Relaxed structures from a DFT study of SnO2 (P42/mnm) with Ta on 6.25% of the Sn sites (1.7×10²¹ cm⁻³); periodic array of neutral dopants, at the undoped r2SCAN lattice

They can include metastable forms, forms that only their symmetry keeps from distorting, and reference structures, such as a clean host or a free molecule. Many lattices were held, and may come from another functional.

A doped cell (Sn15TaO32), relaxed in r2SCAN on the undoped crystal's lattice:
{"group": "Fmmm", "cell": {"a": 12.804, "b": 13.461, "c": 13.461}, "sites": [["O", "8i", 0, 0, 0.1488], ["O", "8i", 0, 0, 0.3465], ["O", "16j", 0.25, 0.25, 0.0967], ["O", "16m", 0, 0.2495, 0.4027], ["O", "16n", 0.2485, 0, 0.1519], ["O", "16o", 0.1191, 0.0956, 0], ["O", "16o", 0.1251, 0.097, 0.5], ["O", "32p", 0.1249, 0.1524, 0.2491], ["Sn", "4b", 0, 0, 0.5], ["Sn", "8c", 0, 0.25, 0.25], ["Sn", "8f", 0.25, 0.25, 0.25], ["Sn", "8g", 0.2495, 0, 0.5], ["Sn", "16n", 0.1252, 0, 0.2509], ["Sn", "16o", 0.1246, 0.2489, 0.5], ["Ta", "4a", 0, 0, 0]]}
